Ti2S3Se (P3m1)

This crystal was modelled from Zr2S3Se (P3m1; itself made from ZrS2 by substitution) by replacing Zr by Ti.

We optimised the atoms and lattice with plane-wave PBE+D3(BJ) in GPAW, keeping the symmetry. We then ran r2SCAN (GPAW) on the result. For comparison we relaxed it with LDA (VASP).

Computing times, on virtual CPUs of a shared server
Method | k-points | One run
PBE+D3(BJ) (GPAW) | 13×13×4 | 3.1 min on 2 CPUs
LDA (VASP) | 13×13×4 | not given
r2SCAN (GPAW) | 13×13×4 | 4 min on 4 CPUs
HSEsol (VASP) | 7×7×2 | not given
One run is the wall time to compute the 6-atom cell from scratch, at fixed geometry with those k-points, plus any analysis of its bands, orbitals and charges, which differs between methods.

The density of states is a broadened average over interpolated bands, and can be 20% or more from the value at the Fermi level itself. The formation energy's elemental references include the S8 molecule.

The crystal is trigonal (P3m1). Its primitive cell in POSCAR format:
Ti2S3Se
1.0
3.3867 0 0
-1.6933 2.933 0
0 0 11.2358
S Se Ti
3 1 2
Direct
0.6667 0.3333 0.3768
0.6667 0.3333 0.8664
0.3333 0.6667 0.6298
0.3333 0.6667 0.1347
0 0 0.9889
0 0 0.5033

Property | Method and value
Formation energy (eV/atom) | PBE+D3(BJ) gives −1.354, LDA gives −1.394
Volume per atom (Å³) | PBE+D3(BJ) gives 18.60, LDA gives 17.95
Bulk modulus (GPa) | PBE+D3(BJ) gives 45
Density of states at E_F (states/eV per atom) | PBE+D3(BJ) gives 0.22, r2SCAN gives 0.15, LDA gives 0.26
Shear modulus (GPa) | PBE+D3(BJ) gives 34
Highest phonon at Γ (cm⁻¹) | PBE+D3(BJ) gives 393

It has no band gap in PBE+D3(BJ), and the states at the Fermi level are mainly Ti d and S p. The tight-binding model GFN1-xTB disagrees on the shear modulus, giving 12 GPa.

At 0 K, PBE+D3(BJ) finds no imaginary vibration at the zone centre.